Computed properties of LiScNiSi (F-43m)

The starting structure is a calculated one from the Open Quantum Materials Database.

Structure relaxed by HSE06 in our DFT code. Also run on that structure: mBJ (VASP). Relaxed separately: r2SCAN (our DFT code) and the machine-learned potential PET-OMat-S.

Computing times, on virtual CPUs of a shared AMD EPYC server
Method | k-points | One run
HSE06 (our DFT code) | 9×9×9 | 35 s on 2 CPUs
HSE06 (VASP) | 4×4×4 | not given
r2SCAN (our DFT code) | 9×9×9 | 16 s on 1 CPU
mBJ (VASP) | 9×9×9 | not given
TASK (GPAW) | 9×9×9 | not given
Hartree-Fock (our DFT code) | 4×4×4 | 38 s on 1 CPU
PET-OMat-S | n/a | under 1 s on 1 CPU
PBEsol+DMFT (w2dynamics) | 16×16×16 | not given
One run is the wall time to compute the 4-atom cell from scratch, at fixed geometry with those k-points, plus any analysis of its bands, orbitals and charges, which differs between methods. Semilocal runs correct the energies, forces and stresses of HSE06 (VASP) and Hartree-Fock (our DFT code) for a coarse k-mesh, and a single run's time leaves them out. DMFT's k-points and times are for primitive cells, which can have fewer atoms, and one run covers its bands and all the iterations of its loop.

The properties listed below are for a state with no moment on Ni.

Property | Method and value
Band gap (eV) | HSE06 gives 0.94, r2SCAN gives 0.81, mBJ gives 0.70
Formation energy (eV/atom) | HSE06 gives −0.701, r2SCAN gives −0.665, PET-OMat-S gives −0.641
Volume per atom (Å³) | HSE06 gives 13.08, r2SCAN gives 13.09, PET-OMat-S gives 13.25
Bulk modulus (GPa) | PET-OMat-S gives 115
Harmonic-mean electron mass (m_e) | r2SCAN gives 0.845, mBJ gives 0.869
Harmonic-mean hole mass (m_e) | r2SCAN gives 0.39, mBJ gives 0.42
Shear modulus (GPa) | PET-OMat-S gives 76
Debye temperature from elasticity (K) | PET-OMat-S gives 582
Highest TO phonon at Γ (cm⁻¹) | HSE06 gives 460, r2SCAN gives 456, PET-OMat-S gives 451

In HSE06 the gap is indirect; the conduction edge is mainly Ni d and Sc d. Hartree-Fock in our DFT code disagrees on the volume per atom, giving 14.22 Å³. Dynamical mean-field theory (PBEsol+DMFT in w2dynamics; U = 8.5 eV and J = 0.93 eV on Ni d) describes the paramagnet at 600 K. Such results depend on U and J, and a gap is typically 0.6 eV off. The paramagnet is an insulator, whose states are 30% Ni d just below the gap and 26% just above. It has a gap of about 0.7 eV and no large unscreened d moment.

At 0 K, HSE06 finds no imaginary vibration at the zone centre.

data_LiScNiSi
_symmetry_space_group_name_H-M 'F-43m'
_symmetry_Int_Tables_number 216
_cell_length_a 5.937
_cell_length_b 5.937
_cell_length_c 5.937
_cell_angle_alpha 90
_cell_angle_beta 90
_cell_angle_gamma 90
loop_
_atom_site_label
_atom_site_fract_x
_atom_site_fract_y
_atom_site_fract_z
Li1 0 0 0
Si1 0.25 0.25 0.75
Sc1 0.25 0.25 0.25
Ni1 0 0 0.5